Computed properties of Pb2TiVSe6 (Pmm2)

Pb2TiVSe6 was built from Pb2TiVO6 (Pmm2; itself made from PbTiO3 by substitution) by replacing O by Se.

LDA: plane-wave DFT (our DFT code), gave the structure
r2SCAN: meta-GGA DFT (our DFT code), at the LDA geometry
PBE: plane-wave DFT (VASP), at the LDA geometry

Computing times, on virtual CPUs of a shared Intel Xeon (Granite Rapids) server
Method | k-points | One run
LDA (our DFT code) | 8×4×8 | 2.5 min on 8 CPUs
PBE (VASP) | 8×4×8 | not given
r2SCAN (our DFT code) | 8×4×8 | 3.5 min on 6 CPUs
One run is the wall time to compute the 10-atom cell from scratch, at fixed geometry with those k-points, plus any analysis of its bands, orbitals and charges, which differs between methods.

The density of states is a broadened average over interpolated bands, and can be 20% or more from the value at the Fermi level itself. Bulk Pb2TiVSe6 was computed with parallel spins. At its relaxed geometry under LDA, the lower of two antiparallel starts ends within 15 meV per magnetic atom, so the true order is left open.

{"space_group": "Pmm2 (No. 25)", "abc_angstrom": [4.834, 9.591, 5.317], "angles": [90, 90, 90], "sites": [["Se", "2h", 0.5, 0.245, 0.5348], ["Se", "1a", 0, 0, 0.5341], ["Se", "1c", 0.5, 0, 0.9929], ["Se", "1b", 0, 0.5, 0.5307], ["Se", "1d", 0.5, 0.5, 0.9861], ["Ti", "1d", 0.5, 0.5, 0.4112], ["V", "1c", 0.5, 0, 0.4023], ["Pb", "2g", 0, 0.2523, 0.8463]]}

Property | Method and value
Formation energy (eV/atom) | LDA gives −0.521
Spin moment per atom (μB) | LDA gives 0.10, r2SCAN gives 0.11, PBE gives 0.11
Volume per atom (Å³) | LDA gives 24.65
Density of states at E_F (states/eV per atom) | LDA gives 0.30, r2SCAN gives 0.13, PBE gives 0.18

It has no band gap in LDA.